Relaxed structures: Mg3HgSSe3

In Mg3HgSSe3, a fraction x of the Mg atoms was replaced by Zn. Every composition used one cell of 8 atoms with 3 of these sites, and the atoms and the lattice relaxed.

Mg3HgSSe3 (Pm), relaxed in PBEsol (VASP):
{"group": "Pm", "cell": {"a": 6.801, "b": 4.208, "c": 7.234, "beta": 90.0}, "sites": [["Hg", "1a", 0.4841, 0, 0.6657], ["Mg", "1a", 0.0085, 0, 0.3413], ["Mg", "1b", 0.0113, 0.5, 0.8245], ["Mg", "1b", 0.5003, 0.5, 0.169], ["S", "1a", 0.1078, 0, 0.6682], ["Se", "1a", 0.6297, 0, 0.3265], ["Se", "1b", 0.1237, 0.5, 0.1666], ["Se", "1b", 0.6311, 0.5, 0.8382]]}

Zn3HgSSe3 (Pm), relaxed in PBEsol (VASP):
{"group": "Pm", "cell": {"a": 6.634, "b": 4.0, "c": 6.956, "beta": 90.0}, "sites": [["Hg", "1a", 0.4774, 0, 0.6625], ["S", "1a", 0.0974, 0, 0.6661], ["Se", "1a", 0.6366, 0, 0.3187], ["Se", "1b", 0.1322, 0.5, 0.1667], ["Se", "1b", 0.6394, 0.5, 0.8496], ["Zn", "1a", 0.0065, 0, 0.3384], ["Zn", "1b", 0.006, 0.5, 0.8287], ["Zn", "1b", 0.5011, 0.5, 0.1692]]}
